Tetragonal BaAl2AgSi from first principles

BaAl2AgSi was derived from BaMg2AgSi (I4mm) by replacing Mg by Al.

How was it computed?
r2SCAN: meta-GGA DFT, gave the structure
PBEsol: plane-wave DFT, relaxed for itself

Computing times, on virtual CPUs of a shared AMD EPYC server
Method | k-points | One run
r2SCAN | 8×8×8 | 44 s on 1 CPU
PBEsol | 8×8×8 | 31 s on 1 CPU
r2SCAN+SOC | 8×8×8 | 77 s on 1 CPU
HSE06 | 7×7×7 | 47 s on 4 CPUs
One run is the wall time to compute the 5-atom cell from scratch, at fixed geometry with those k-points, plus any analysis of its bands, orbitals and charges, which differs between methods.

The plasma energy is the unscreened one, from the bands' slopes on the Fermi surface, which was sampled on a fine grid of its own, and not on the k-mesh. It is not the plasmon's energy, which is shifted by transitions between bands. Among metals that have been measured, Drude fits to optical data mostly come within 10% of such values for simple and noble metals. They are up to about 40% lower for transition metals and their compounds, and lower still for strongly correlated ones. The mean over directions is a root mean square, and can be far from the value in any one direction: here the values in the basal plane and along c differ by a factor of up to 3.3. The resistivity is only the part that phonons cause in a perfect, ordered crystal, by the Boltzmann equation with harmonic phonons and no thermal expansion. In tests, half of 74 compounds measured 1.1 to 2 times r2SCAN's value, or 1.2 to 2.1 times PBEsol's, in part from their defects. A quarter measured more, carbides often several times as much, and a few about a third less than was computed. The mean over directions is the inverse of the mean conductivity, and is near a polycrystal's value.

Where are the atoms?
data_BaAl2AgSi
_symmetry_space_group_name_H-M 'I4mm'
_symmetry_Int_Tables_number 107
_cell_length_a 4.376
_cell_length_b 4.376
_cell_length_c 11.614
_cell_angle_alpha 90
_cell_angle_beta 90
_cell_angle_gamma 90
loop_
_atom_site_label
_atom_site_fract_x
_atom_site_fract_y
_atom_site_fract_z
Al1 0 0.5 0.2568
Si1 0 0 0.3904
Ag1 0 0 0.6295
Ba1 0 0 0.0006

What is known of its stability?
At 0 K, r2SCAN finds no imaginary vibration in a supercell of 135 atoms.

What does the calculation predict?
Formation energy (eV/atom): r2SCAN gives −0.334, PBEsol gives −0.354
Volume per atom (Å³): r2SCAN gives 22.24, PBEsol gives 21.48
Resistivity from phonons at 300 K (mean over directions), in μΩ cm: r2SCAN gives 23.6, PBEsol gives 24.5
Drude plasma energy (mean over directions), in eV: r2SCAN gives 3.69, PBEsol gives 3.54

It has no band gap in r2SCAN. It has none in HSE06 either.